Relaxed structures from a DFT study of Cd on Hf's site in HfO2 (P21/c)

They can include metastable forms and reference structures, such as a clean host or a free molecule. Learned potentials proposed many of the starting structures, and made any amorphous part.

A periodic cell (CdHf23O48, charge -2), relaxed in r2SCAN:
72
Lattice="5.9776 -5.1817 -5.2301 5.9776 5.1817 -5.2301 3.3847 0 10.4407" pbc="T T T"
O 8.438 0.827 -7.018
Hf 10.219 -0.203 -6.782
Hf 7.317 -2.821 -6.302
Hf 7.29 2.385 -6.319
O 9.043 -1.714 -6.083
O 10.861 1.225 -5.317
O 6.147 3.839 -5.233
O 11.354 -1.258 -5.111
O 6.229 -1.242 -5.122
O 8.046 -3.321 -4.453
O 8.027 1.75 -4.416
Hf 9.742 -2.369 -4.171
Hf 9.786 2.798 -4.148
Hf 6.868 0.214 -3.716
Hf 11.975 0.214 -3.703
O 8.62 -0.815 -3.441
O 5.292 1.288 -2.752
O 10.403 1.341 -2.722
O 5.174 -3.776 -2.636
O 5.832 -1.332 -2.516
O 10.897 -1.324 -2.496
O 5.684 3.733 -2.463
O 2.504 0.841 -1.81
O 7.604 0.862 -1.806
O 12.703 0.85 -1.807
O 7.655 -4.298 -1.631
Hf 4.23 -0.238 -1.546
Hf 9.327 -0.211 -1.533
Hf 14.45 -0.209 -1.547
Hf 6.438 -2.832 -1.095
Hf 6.421 2.362 -1.092
O 3.06 -1.755 -0.833
O 8.164 -1.715 -0.813
O 8.158 3.427 -0.823
O 4.867 1.242 -0.128
O 9.973 1.258 -0.121
O 5.365 -1.255 0.097
O 10.468 -1.247 0.108
O 7.169 1.727 0.821
O 12.274 1.745 0.812
O 7.148 -3.407 0.868
Hf 8.898 -2.376 1.077
Hf 8.893 2.806 1.066
Cd 0.911 0.15 1.503
Hf 5.996 0.203 1.529
Hf 11.118 0.221 1.52
O 2.793 -0.891 1.835
O 7.746 -0.841 1.784
O 12.832 -0.845 1.751
O 7.73 4.326 1.778
O 9.567 -3.865 2.447
O 4.448 1.348 2.489
O 9.534 1.346 2.485
O 5.036 -1.345 2.738
O 10.029 -1.344 2.712
O 10.052 3.844 2.677
O 6.751 0.871 3.419
Hf 3.341 -0.219 3.689
Hf 8.465 -0.225 3.692
Hf 5.587 -2.802 4.136
Hf 5.567 2.377 4.125
O 7.288 -1.711 4.409
O 7.245 3.478 4.391
O 9.015 -3.842 4.974
O 9.109 1.234 5.093
O 4.024 1.265 5.109
O 4.485 -1.253 5.323
O 6.323 1.722 6.021
Hf 8.076 -2.418 6.305
Hf 8.036 2.817 6.286
Hf 5.157 0.206 6.729
O 6.881 -0.879 7.007

A periodic cell (CdHf23O48), relaxed in r2SCAN:
72
Lattice="5.9776 -5.1817 -5.2301 5.9776 5.1817 -5.2301 3.3847 0 10.4407" pbc="T T T"
O 8.41 0.775 -7.002
Hf 10.163 -0.242 -6.738
Hf 7.283 2.368 -6.34
O 8.938 -1.876 -5.883
O 10.852 1.237 -5.35
O 6.117 3.784 -5.268
O 6.281 -1.299 -5.124
O 11.306 -1.264 -5.084
O 8.007 1.778 -4.43
Hf 9.767 2.785 -4.19
Hf 9.815 -2.334 -4.035
Hf 6.865 0.229 -3.733
Hf 11.995 0.238 -3.74
O 8.65 -0.75 -3.48
O 7.901 -3.185 -3.12
O 5.275 1.301 -2.741
O 10.443 1.352 -2.749
O 5.191 -3.826 -2.633
O 5.777 -1.283 -2.54
O 10.895 -1.325 -2.5
O 5.664 3.759 -2.442
O 7.875 -4.081 -1.899
O 12.78 0.911 -1.887
O 2.439 0.847 -1.758
O 7.616 0.92 -1.845
Hf 9.32 -0.17 -1.55
Hf 14.456 -0.241 -1.573
Hf 4.185 -0.208 -1.547
Hf 6.396 -2.756 -1.187
Hf 6.407 2.368 -1.103
O 3.05 -1.766 -0.859
O 8.12 -1.64 -0.835
O 8.117 3.554 -0.835
O 4.83 1.258 -0.102
O 9.997 1.276 -0.15
O 5.371 -1.27 0.058
O 10.449 -1.254 0.087
O 7.218 -3.535 0.649
O 7.197 1.704 0.76
O 12.336 1.672 0.778
Hf 8.873 -2.38 0.989
Hf 8.896 2.812 1.041
Cd 0.875 0.037 1.418
Hf 6.024 0.202 1.484
Hf 11.119 0.212 1.497
O 7.709 -0.908 1.786
O 12.768 -0.937 1.849
O 2.825 -0.83 1.781
O 7.701 4.272 1.805
O 9.538 -3.852 2.395
O 4.517 1.333 2.488
O 9.542 1.335 2.452
O 5.052 -1.345 2.73
O 10.001 -1.337 2.657
O 10.04 3.843 2.654
O 6.786 0.891 3.385
Hf 3.491 -0.285 3.647
Hf 8.448 -0.217 3.677
Hf 10.584 -2.754 3.967
Hf 5.63 -2.825 4.125
Hf 5.586 2.374 4.134
O 7.323 -1.719 4.433
O 7.203 3.535 4.437
O 9.184 -3.859 5
O 4.039 1.229 5.068
O 9.1 1.198 5.092
O 4.515 -1.282 5.304
O 6.321 1.7 6.017
Hf 8.083 -2.414 6.32
Hf 8.016 2.802 6.3
Hf 5.145 0.19 6.719
O 6.854 -0.889 7.009

A periodic cell (CdHf23O48, charge +2), relaxed in r2SCAN:
72
Lattice="5.9776 -5.1817 -5.2301 5.9776 5.1817 -5.2301 3.3847 0 10.4407" pbc="T T T"
O 8.437 0.806 -7.02
Hf 10.162 -0.25 -6.747
Hf 7.272 2.359 -6.34
O 8.943 -1.836 -5.873
O 10.803 1.25 -5.304
O 6.105 3.757 -5.268
O 6.27 -1.305 -5.121
O 11.343 -1.242 -5.111
O 8.024 1.706 -4.415
Hf 9.924 -2.349 -4.092
Hf 9.729 2.795 -4.138
Hf 6.826 0.199 -3.724
Hf 12.005 0.242 -3.73
O 7.979 -3.231 -3.354
O 8.598 -0.888 -3.411
O 5.287 1.279 -2.742
O 10.429 1.334 -2.728
O 5.249 -3.842 -2.6
O 5.765 -1.307 -2.522
O 10.913 -1.316 -2.516
O 5.659 3.746 -2.456
O 7.998 -3.722 -2.032
O 12.805 0.95 -1.916
O 2.456 0.874 -1.76
O 7.645 0.907 -1.849
Hf 14.455 -0.243 -1.573
Hf 4.168 -0.197 -1.539
Hf 9.354 -0.171 -1.532
Hf 6.267 -2.739 -1.088
Hf 6.432 2.372 -1.126
O 3.017 -1.736 -0.799
O 8.057 -1.615 -0.812
O 8.112 3.589 -0.836
O 4.851 1.273 -0.114
O 10.009 1.277 -0.138
O 5.333 -1.263 0.091
O 10.422 -1.268 0.075
O 7.255 -3.606 0.566
O 7.215 1.694 0.739
O 12.359 1.646 0.767
Hf 8.889 -2.41 1.003
Hf 8.908 2.809 1.05
Cd 0.815 0.035 1.4
Hf 6.046 0.211 1.487
Hf 11.117 0.208 1.498
O 7.684 -0.961 1.786
O 2.734 -0.818 1.839
O 7.691 4.249 1.821
O 12.751 -0.961 1.863
O 9.545 -3.859 2.399
O 4.54 1.333 2.475
O 9.543 1.326 2.456
O 5.003 -1.341 2.733
O 9.997 -1.339 2.658
O 10.041 3.84 2.659
O 6.806 0.901 3.364
Hf 3.506 -0.257 3.663
Hf 8.459 -0.215 3.682
Hf 10.59 -2.748 3.973
Hf 5.629 -2.821 4.134
Hf 5.6 2.374 4.128
O 7.306 -1.694 4.452
O 7.183 3.56 4.455
O 9.189 -3.862 5.005
O 4.025 1.243 5.058
O 9.104 1.188 5.097
O 4.512 -1.273 5.303
O 6.325 1.671 5.997
Hf 8.08 -2.421 6.322
Hf 8.008 2.785 6.304
Hf 5.144 0.181 6.724
O 6.837 -0.922 7.04

A periodic cell (CdHf23O48, charge -1, atomic moments summing to 0.9 μB), relaxed in r2SCAN:
72
Lattice="5.9776 -5.1817 -5.2301 5.9776 5.1817 -5.2301 3.3847 0 10.4407" pbc="T T T"
O 8.457 0.848 -7.027
Hf 10.216 -0.213 -6.781
Hf 7.311 -2.815 -6.304
Hf 7.29 2.383 -6.325
O 9.035 -1.71 -6.072
O 10.849 1.239 -5.324
O 6.155 3.86 -5.212
O 11.347 -1.256 -5.114
O 6.217 -1.236 -5.124
O 8.04 -3.329 -4.449
O 8.025 1.754 -4.416
Hf 9.741 -2.37 -4.166
Hf 9.782 2.772 -4.168
Hf 6.867 0.215 -3.716
Hf 11.974 0.201 -3.708
O 8.615 -0.819 -3.44
O 5.289 1.288 -2.75
O 5.218 -3.796 -2.656
O 10.407 1.339 -2.73
O 5.818 -1.331 -2.516
O 10.903 -1.321 -2.5
O 5.69 3.733 -2.463
O 2.506 0.852 -1.812
O 7.604 0.863 -1.808
O 12.713 0.863 -1.825
O 7.635 -4.327 -1.607
Hf 4.222 -0.228 -1.545
Hf 9.324 -0.211 -1.535
Hf 14.457 -0.199 -1.549
Hf 6.424 -2.806 -1.101
Hf 6.425 2.36 -1.091
O 3.052 -1.742 -0.821
O 8.163 -1.72 -0.822
O 8.165 3.427 -0.822
O 4.868 1.242 -0.125
O 9.977 1.256 -0.122
O 5.365 -1.264 0.098
O 10.469 -1.251 0.106
O 7.166 -3.435 0.83
O 7.171 1.724 0.822
O 12.286 1.731 0.798
Hf 8.908 -2.37 1.074
Hf 8.893 2.803 1.07
Cd 0.939 0.133 1.524
Hf 5.991 0.212 1.525
Hf 11.118 0.218 1.519
O 2.798 -0.868 1.844
O 7.726 -0.861 1.785
O 12.824 -0.856 1.764
O 7.729 4.324 1.778
O 9.567 -3.856 2.449
O 4.441 1.348 2.496
O 9.537 1.342 2.486
O 4.99 -1.338 2.736
O 10.025 -1.336 2.71
O 10.049 3.847 2.684
O 6.747 0.872 3.413
Hf 3.368 -0.221 3.725
Hf 8.464 -0.22 3.69
Hf 5.582 -2.812 4.136
Hf 5.571 2.382 4.124
O 7.278 -1.708 4.402
O 7.258 3.485 4.393
O 9.023 -3.844 4.98
O 9.112 1.246 5.091
O 4.025 1.264 5.11
O 4.491 -1.254 5.328
O 6.325 1.722 6.017
Hf 8.072 -2.413 6.294
Hf 8.033 2.813 6.298
Hf 5.159 0.209 6.736
O 6.873 -0.888 7.011

A periodic cell (CdHf23O48, charge +1, atomic moments summing to 0.9 μB), relaxed in r2SCAN:
72
Lattice="5.9776 -5.1817 -5.2301 5.9776 5.1817 -5.2301 3.3847 0 10.4407" pbc="T T T"
O 8.359 0.765 -6.948
Hf 10.112 -0.239 -6.731
Hf 7.267 2.398 -6.301
O 8.944 -1.849 -5.877
O 10.837 1.24 -5.299
O 6.147 3.841 -5.181
O 6.239 -1.273 -5.116
O 11.334 -1.224 -5.075
O 8.018 1.811 -4.338
Hf 9.841 2.682 -4.217
Hf 9.932 -2.304 -4.105
Hf 6.854 0.2 -3.696
Hf 12.034 0.242 -3.673
Cd 6.626 -5.019 -3.634
O 8.572 -0.968 -3.402
O 5.298 1.28 -2.733
O 10.435 1.321 -2.725
O 5.062 -3.765 -2.586
O 5.795 -1.313 -2.511
O 10.932 -1.299 -2.492
O 5.622 3.739 -2.412
O 7.701 -4.154 -1.893
O 2.462 0.934 -1.816
O 7.639 0.871 -1.835
O 12.763 0.925 -1.812
Hf 4.153 -0.195 -1.493
Hf 9.331 -0.211 -1.523
Hf 14.467 -0.21 -1.522
Hf 6.41 -2.79 -1.127
Hf 6.473 2.358 -1.127
O 3.075 -1.825 -0.856
O 8.151 3.533 -0.922
O 8.122 -1.668 -0.795
O 4.942 1.31 -0.112
O 9.971 1.291 -0.134
O 5.345 -1.237 0.108
O 10.447 -1.227 0.108
O 2.906 0.457 0.555
O 7.171 -3.455 0.76
O 7.208 1.743 0.783
O 12.273 1.733 0.805
Hf 8.855 -2.342 1.045
Hf 8.913 2.826 1.065
O 2.883 -0.55 1.515
Hf 6.025 0.233 1.513
Hf 11.1 0.244 1.52
O 7.676 -0.875 1.824
O 12.759 -0.904 1.848
O 7.742 4.318 1.81
O 9.522 -3.828 2.435
O 4.467 1.384 2.51
O 9.521 1.369 2.479
O 4.81 -1.318 2.709
O 9.972 -1.306 2.681
O 10.05 3.869 2.71
O 6.742 0.9 3.404
Hf 8.429 -0.184 3.713
Hf 3.364 -0.087 3.75
Hf 10.571 -2.724 3.981
Hf 5.562 -2.781 4.14
Hf 5.594 2.413 4.156
O 7.256 -1.67 4.446
O 7.243 3.524 4.44
O 9.19 -3.82 5.045
O 9.105 1.228 5.121
O 4 1.297 5.11
O 4.479 -1.218 5.332
O 6.312 1.716 6.013
Hf 8.014 -2.36 6.344
Hf 8.019 2.794 6.323
Hf 5.136 0.224 6.746
O 6.842 -0.852 7.055

A periodic cell (CdHf47O96, charge -2), relaxed in r2SCAN:
144
Lattice="-4.249 10.3634 -5.2171 -4.249 -10.3634 -5.2171 -6.8419 0 10.4537" pbc="T T T"
Cd -7.593 0.154 -8.933
O -8.802 -1.448 -7.66
O -6.861 -4.316 -7.026
Hf -10.236 -0.204 -6.75
O -6.826 0.887 -6.841
Hf -8.047 -2.821 -6.305
Hf -8.039 2.349 -6.302
O -6.323 -1.747 -6.019
O -6.321 3.478 -6.01
O -4.589 -9.021 -5.447
O -4.49 -3.917 -5.336
O -9.612 1.244 -5.282
O -4.469 1.266 -5.316
O -4.497 6.408 -5.337
O -9.118 -1.259 -5.076
O -7.297 -3.467 -4.393
O -7.304 6.904 -4.411
O -7.326 1.767 -4.345
Hf -5.539 -7.597 -4.124
Hf -10.685 -2.37 -4.127
Hf -5.58 -2.373 -4.137
Hf -5.58 2.806 -4.132
Hf -5.579 7.997 -4.138
Hf -8.453 -4.979 -3.686
Hf -3.352 -4.961 -3.696
Hf -8.475 0.223 -3.68
Hf -3.359 0.222 -3.697
Hf -8.465 5.399 -3.694
Hf -3.355 5.396 -3.702
O -6.741 -6.066 -3.407
O -11.853 -0.867 -3.401
O -6.754 -0.861 -3.417
O -6.749 4.321 -3.41
O -10.028 -3.851 -2.723
O -4.928 -3.846 -2.727
O -10.043 1.337 -2.695
O -4.94 1.328 -2.724
O -4.931 6.465 -2.741
O -5.057 -8.956 -2.617
O -4.405 -6.497 -2.495
O -9.554 -1.339 -2.476
O -4.451 -1.336 -2.496
O -9.544 3.845 -2.488
O -4.443 3.83 -2.492
O -7.722 -4.327 -1.793
O -2.612 -4.302 -1.802
O -12.837 0.856 -1.788
O -7.738 0.853 -1.774
O -2.632 0.868 -1.813
O -7.726 6.049 -1.793
Hf -5.996 -5.414 -1.529
Hf -11.126 -0.225 -1.499
Hf -6.008 -0.216 -1.523
Hf -6.004 4.963 -1.527
Hf -8.897 -2.818 -1.08
Hf -3.795 -2.807 -1.087
Hf -8.905 2.372 -1.067
Hf -3.78 2.373 -1.08
Hf -8.889 7.562 -1.072
O -7.176 -6.914 -0.802
O -12.288 -1.739 -0.799
O -7.179 -1.734 -0.809
O -2.134 -1.69 -0.808
O -7.18 3.45 -0.806
O -2.095 3.485 -0.802
O -7.186 8.645 -0.788
O -10.443 -3.951 -0.116
O -5.366 -3.929 -0.116
O -10.464 1.249 -0.096
O -5.364 1.256 -0.116
O -10.462 6.444 -0.102
O -5.357 6.434 -0.115
O -9.976 -6.448 0.131
O -4.88 -6.432 0.122
O -9.968 -1.265 0.125
O -4.886 -1.253 0.119
O -9.963 3.935 0.122
O -4.877 3.927 0.119
O -8.155 -8.635 0.821
O -13.273 -3.462 0.819
O -8.157 -3.456 0.818
O -8.159 1.723 0.822
O -3.059 1.732 0.813
O -13.26 1.866 0.789
O -8.154 6.902 0.821
Hf -6.432 -7.559 1.095
Hf -11.535 -2.381 1.107
Hf -6.439 -2.374 1.09
Hf -11.57 2.81 1.086
Hf -6.441 2.805 1.088
Hf -9.326 -4.973 1.539
Hf -9.342 0.209 1.55
Hf -4.219 0.219 1.526
Hf -9.333 5.399 1.544
O -7.598 -6.037 1.798
O -7.598 -0.858 1.801
O -2.521 -0.862 1.795
O -7.608 4.313 1.807
O -12.698 4.363 1.807
O -12.554 -0.904 1.863
O -10.893 -3.854 2.508
O -5.777 -3.844 2.495
O -10.883 1.348 2.52
O -5.794 1.339 2.493
O -10.893 6.531 2.51
O -10.413 -6.515 2.741
O -5.303 -1.34 2.729
O -5.3 3.841 2.733
O -10.403 9.036 2.708
O -10.31 -1.344 2.762
O -10.407 3.859 2.752
O -8.575 -4.304 3.422
O -3.509 0.842 3.434
O -8.572 0.874 3.431
O -8.585 6.04 3.429
Hf -11.986 -5.405 3.717
Hf -6.855 -5.391 3.7
Hf -12.006 -0.219 3.709
Hf -6.863 -0.216 3.699
Hf -11.987 4.961 3.713
Hf -6.871 4.961 3.701
Hf -9.755 -2.803 4.148
Hf -4.644 2.368 4.139
Hf -9.754 -7.999 4.171
Hf -9.765 2.372 4.15
Hf -9.78 7.571 4.153
O -8.014 -6.884 4.384
O -8.026 -1.722 4.426
O -8.036 3.455 4.424
O -6.21 1.256 5.101
O -10.93 9.011 5.238
O -10.852 -6.413 5.344
O -5.723 -1.252 5.336
O -10.854 -1.255 5.355
O -10.836 3.915 5.355
O -9.018 -3.446 6.044
O -9.005 1.717 6.041
Hf -7.296 -2.364 6.316
Hf -7.294 2.805 6.321
Hf -5.078 0.216 6.749
O -8.482 -0.867 7.032
O -8.475 4.306 7.037
O -6.637 1.325 7.69
Hf -7.735 -0.211 8.931

A periodic cell (CdHf47O96), relaxed in r2SCAN:
144
Lattice="-4.249 10.3634 -5.2171 -4.249 -10.3634 -5.2171 -6.8419 0 10.4537" pbc="T T T"
Cd -7.621 0.05 -9.007
O -8.795 -1.432 -7.665
O -6.595 1.109 -7.085
O -6.861 -4.287 -7.033
Hf -10.252 -0.202 -6.743
Hf -8.062 -2.806 -6.306
Hf -8.067 2.442 -6.345
O -6.354 -1.633 -6.025
O -6.351 3.541 -5.988
O -4.429 -9.029 -5.415
O -4.497 -3.93 -5.337
O -4.455 1.224 -5.322
O -9.61 1.265 -5.293
O -4.503 6.396 -5.329
O -9.126 -1.249 -5.078
O -7.253 1.646 -4.513
O -7.285 -3.463 -4.422
O -7.314 6.873 -4.414
Hf -5.542 -7.584 -4.108
Hf -10.692 -2.357 -4.122
Hf -5.59 -2.359 -4.133
Hf -5.584 2.796 -4.147
Hf -5.61 7.979 -4.131
Hf -8.462 -4.966 -3.7
Hf -3.355 -4.945 -3.695
Hf -8.475 0.223 -3.693
Hf -3.358 0.214 -3.684
Hf -8.481 5.384 -3.671
Hf -3.373 5.391 -3.708
O -6.757 -6.071 -3.409
O -11.867 -0.854 -3.382
O -6.773 -0.885 -3.39
O -6.787 4.253 -3.38
O -10.036 -3.848 -2.729
O -4.94 -3.819 -2.726
O -10.049 1.327 -2.686
O -4.926 1.331 -2.725
O -4.942 6.464 -2.738
O -4.996 -8.964 -2.616
O -4.449 -6.439 -2.494
O -9.564 -1.331 -2.475
O -4.454 -1.319 -2.499
O -9.577 3.83 -2.451
O -4.439 3.837 -2.494
O -7.732 -4.302 -1.812
O -2.619 -4.285 -1.813
O -7.718 0.896 -1.816
O -2.599 0.886 -1.817
O -7.722 6.049 -1.8
O -12.888 0.863 -1.709
Hf -6.031 -5.388 -1.524
Hf -11.14 -0.213 -1.488
Hf -6.014 -0.216 -1.517
Hf -6.006 4.95 -1.523
Hf -8.902 -2.798 -1.085
Hf -3.815 -2.804 -1.085
Hf -8.907 2.36 -1.054
Hf -3.773 2.376 -1.084
Hf -8.897 7.543 -1.075
O -7.197 -6.883 -0.767
O -12.296 -1.742 -0.802
O -7.19 -1.719 -0.789
O -2.157 -1.686 -0.802
O -7.203 3.464 -0.78
O -2.06 3.475 -0.798
O -7.198 8.651 -0.781
O -12.366 3.326 -0.625
O -10.449 -3.934 -0.122
O -5.378 -3.938 -0.103
O -10.507 1.258 -0.054
O -5.345 1.261 -0.117
O -10.466 6.414 -0.096
O -5.358 6.44 -0.117
O -4.87 -6.454 0.125
O -9.978 -6.434 0.122
O -9.973 -1.261 0.125
O -4.888 -1.258 0.121
O -4.873 3.925 0.115
O -10.004 3.911 0.17
O -8.159 -8.649 0.83
O -8.149 -3.48 0.823
O -13.286 -3.45 0.822
O -8.15 1.703 0.813
O -3.02 1.709 0.797
O -8.158 6.907 0.824
Hf -6.444 -7.577 1.104
Hf -11.546 -2.393 1.085
Hf -6.43 -2.392 1.101
Hf -6.432 2.805 1.09
Hf -11.495 2.834 1.239
Hf -9.323 -4.965 1.524
Hf -9.301 0.194 1.539
Hf -4.214 0.217 1.522
Hf -9.315 5.415 1.549
O -7.588 -0.878 1.809
O -2.522 -0.87 1.806
O -12.526 -0.845 1.832
O -7.613 4.306 1.809
O -12.67 4.415 1.785
O -7.656 -6.12 1.892
O -13.395 1.998 2.159
O -10.884 -3.858 2.501
O -5.813 -3.888 2.521
O -10.815 1.325 2.542
O -5.787 1.329 2.489
O -10.884 6.532 2.516
O -10.447 -6.508 2.704
O -5.29 -1.362 2.727
O -5.297 3.841 2.725
O -10.406 9.039 2.705
O -10.303 -1.364 2.771
O -10.415 3.843 2.761
O -8.554 0.851 3.442
O -3.495 0.866 3.423
O -8.584 6.031 3.431
O -8.603 -4.383 3.465
Hf -12.02 -5.377 3.709
Hf -11.852 -0.29 3.698
Hf -6.846 -0.228 3.701
Hf -12.003 4.99 3.722
Hf -6.858 4.968 3.691
Hf -6.903 -5.46 3.761
Hf -9.865 -7.935 4.013
Hf -4.649 2.369 4.139
Hf -9.78 7.558 4.145
Hf -9.728 -2.839 4.161
Hf -9.742 2.352 4.169
O -8.009 -1.754 4.416
O -8.035 3.455 4.411
O -6.206 1.253 5.096
O -10.961 8.972 5.211
O -5.722 -1.258 5.34
O -10.81 -6.451 5.352
O -10.828 -1.288 5.352
O -10.846 3.893 5.353
O -9.021 -3.439 6.049
O -9.005 1.71 6.038
Hf -7.29 -2.375 6.314
Hf -7.315 2.816 6.281
Hf -5.086 0.203 6.749
O -8.479 -0.879 7.039
O -8.487 4.317 7.03
O -6.656 1.341 7.666
Hf -7.743 -0.242 8.919

A periodic cell (CdHf23O48), relaxed in HSE06:
72
Lattice="5.9776 -5.1817 -5.2301 5.9776 5.1817 -5.2301 3.3847 0 10.4407" pbc="T T T"
O 8.407 0.774 -7
Hf 10.159 -0.244 -6.733
Hf 7.283 2.37 -6.34
O 8.94 -1.879 -5.881
O 10.853 1.238 -5.345
O 6.12 3.793 -5.262
O 6.277 -1.295 -5.127
O 11.302 -1.266 -5.087
O 8.004 1.784 -4.428
Hf 9.765 2.791 -4.182
Hf 4.708 -2.418 -4.121
Hf 9.805 -2.34 -4.037
Hf 6.869 0.227 -3.733
Hf 11.995 0.235 -3.737
O 8.662 -0.738 -3.481
O 7.901 -3.209 -3.147
O 5.28 1.303 -2.737
O 10.45 1.353 -2.74
O 5.2 -3.835 -2.627
O 5.775 -1.287 -2.539
O 10.894 -1.326 -2.5
O 5.668 3.766 -2.45
O 7.886 -4.045 -1.961
O 12.786 0.921 -1.894
O 2.44 0.847 -1.762
O 7.617 0.924 -1.848
Hf 14.458 -0.236 -1.569
Hf 4.186 -0.209 -1.544
Hf 9.321 -0.167 -1.549
Hf 6.392 -2.761 -1.179
Hf 6.403 2.369 -1.103
O 3.055 -1.771 -0.857
O 8.117 -1.639 -0.835
O 8.107 3.566 -0.831
O 4.831 1.257 -0.098
O 10.001 1.276 -0.144
O 5.367 -1.27 0.06
O 10.445 -1.255 0.084
O 7.226 -3.553 0.633
O 7.199 1.7 0.753
O 12.345 1.662 0.774
Hf 8.871 -2.383 0.987
Hf 8.894 2.812 1.04
Cd 0.861 0.027 1.428
Hf 6.025 0.204 1.483
Hf 11.118 0.21 1.499
O 7.705 -0.916 1.791
O 2.808 -0.822 1.776
O 7.696 4.262 1.815
O 12.759 -0.951 1.864
O 9.541 -3.854 2.398
O 4.52 1.335 2.491
O 9.544 1.336 2.454
O 5.032 -1.341 2.727
O 9.995 -1.337 2.655
O 10.037 3.844 2.655
O 6.789 0.896 3.378
Hf 3.477 -0.275 3.645
Hf 8.45 -0.215 3.68
Hf 10.591 -2.755 3.969
Hf 5.628 -2.822 4.128
Hf 5.588 2.375 4.136
O 7.322 -1.717 4.438
O 7.205 3.544 4.448
O 9.201 -3.862 5.01
O 4.038 1.233 5.069
O 9.104 1.205 5.093
O 4.509 -1.283 5.302
O 6.323 1.693 6.012
Hf 8.017 2.801 6.302
Hf 5.149 0.186 6.717
O 6.854 -0.899 7.015

A periodic cell (CdHf23O48, charge -2), relaxed in HSE06:
72
Lattice="5.9776 -5.1817 -5.2301 5.9776 5.1817 -5.2301 3.3847 0 10.4407" pbc="T T T"
O 8.439 0.83 -7.02
Hf 10.22 -0.203 -6.783
Hf 7.316 -2.82 -6.298
Hf 7.29 2.388 -6.317
O 9.043 -1.715 -6.077
O 10.86 1.227 -5.316
O 6.153 3.846 -5.226
O 11.348 -1.259 -5.109
O 6.226 -1.243 -5.122
O 8.042 -3.331 -4.452
O 8.026 1.748 -4.418
Hf 9.737 -2.374 -4.17
Hf 9.779 2.8 -4.146
Hf 6.868 0.213 -3.716
Hf 11.976 0.215 -3.704
O 8.619 -0.818 -3.438
O 5.295 1.288 -2.752
O 10.404 1.342 -2.72
O 5.186 -3.783 -2.642
O 5.829 -1.332 -2.515
O 10.895 -1.323 -2.499
O 5.69 3.742 -2.468
O 2.504 0.845 -1.812
O 12.704 0.85 -1.808
O 7.603 0.863 -1.807
O 7.647 -4.304 -1.642
Hf 4.228 -0.236 -1.547
Hf 9.327 -0.21 -1.532
Hf 14.455 -0.21 -1.541
Hf 6.439 -2.837 -1.1
Hf 6.417 2.366 -1.095
O 3.06 -1.752 -0.83
O 8.163 -1.715 -0.812
O 8.158 3.426 -0.821
O 4.867 1.243 -0.128
O 9.975 1.259 -0.119
O 5.361 -1.257 0.094
O 10.466 -1.248 0.108
O 7.168 1.728 0.817
O 12.274 1.743 0.809
O 7.146 -3.405 0.866
Hf 8.899 -2.38 1.076
Hf 8.893 2.807 1.068
Cd 0.916 0.149 1.503
Hf 5.995 0.203 1.526
Hf 11.119 0.219 1.522
O 2.782 -0.89 1.833
O 7.746 -0.841 1.784
O 12.832 -0.845 1.753
O 7.73 4.327 1.783
O 9.569 -3.865 2.451
O 4.45 1.346 2.49
O 9.537 1.346 2.487
O 5.031 -1.343 2.735
O 10.027 -1.345 2.711
O 10.052 3.846 2.675
O 6.752 0.873 3.414
Hf 3.333 -0.218 3.683
Hf 8.468 -0.224 3.692
Hf 5.588 -2.802 4.135
Hf 5.567 2.378 4.126
O 7.288 -1.708 4.411
O 7.246 3.477 4.395
O 9.026 -3.848 4.986
O 9.111 1.236 5.095
O 4.026 1.264 5.108
O 4.482 -1.252 5.319
O 6.326 1.723 6.02
Hf 8.078 -2.422 6.304
Hf 8.042 2.821 6.289
Hf 5.157 0.207 6.729
O 6.881 -0.882 7.008

A periodic cell (CdHf23O48, charge -1, net moment 1 μB), relaxed in HSE06:
72
Lattice="5.9776 -5.1817 -5.2301 5.9776 5.1817 -5.2301 3.3847 0 10.4407" pbc="T T T"
O 8.458 0.859 -7.03
Hf 10.208 -0.209 -6.773
Hf 7.304 -2.813 -6.29
Hf 7.285 2.394 -6.321
O 9.034 -1.71 -6.057
O 10.836 1.251 -5.312
O 6.152 3.859 -5.223
O 11.344 -1.256 -5.114
O 6.22 -1.238 -5.117
O 8.029 -3.338 -4.42
O 8.014 1.763 -4.415
Hf 9.732 -2.372 -4.16
Hf 9.748 2.799 -4.136
Hf 6.861 0.227 -3.718
Hf 11.965 0.194 -3.713
O 8.613 -0.811 -3.441
O 5.289 1.306 -2.752
O 10.409 1.342 -2.726
O 5.266 -3.78 -2.632
O 5.803 -1.297 -2.514
O 10.891 -1.324 -2.501
O 5.699 3.759 -2.464
O 12.736 0.886 -1.866
O 2.496 0.866 -1.813
O 7.606 0.877 -1.815
O 7.634 -4.323 -1.573
Hf 14.459 -0.208 -1.55
Hf 4.204 -0.206 -1.546
Hf 9.319 -0.208 -1.538
Hf 6.351 -2.74 -1.087
Hf 6.425 2.372 -1.097
O 3.046 -1.722 -0.804
O 8.143 -1.719 -0.832
O 8.174 3.443 -0.811
O 9.991 1.249 -0.12
O 4.872 1.25 -0.125
O 5.353 -1.26 0.108
O 10.454 -1.263 0.107
O 7.207 -3.505 0.728
O 7.184 1.714 0.803
O 12.303 1.714 0.796
Hf 8.915 -2.377 1.061
Hf 8.897 2.802 1.074
Cd 0.906 0.134 1.503
Hf 6.009 0.22 1.523
Hf 11.12 0.215 1.524
O 7.72 -0.894 1.789
O 12.83 -0.853 1.777
O 7.717 4.301 1.79
O 2.756 -0.87 1.884
O 9.567 -3.858 2.439
O 4.449 1.335 2.493
O 9.54 1.338 2.483
O 5.028 -1.351 2.744
O 10.027 -1.339 2.715
O 10.048 3.85 2.677
O 6.762 0.883 3.396
Hf 3.452 -0.285 3.706
Hf 8.469 -0.225 3.691
Hf 5.608 -2.829 4.141
Hf 5.578 2.383 4.12
O 7.282 -1.695 4.429
O 7.237 3.503 4.403
O 9.028 -3.843 4.985
O 4.024 1.246 5.09
O 9.11 1.243 5.088
O 4.508 -1.271 5.328
O 6.323 1.721 6.009
Hf 8.075 -2.41 6.298
Hf 8.038 2.828 6.287
Hf 5.16 0.213 6.733
O 6.866 -0.888 7.024
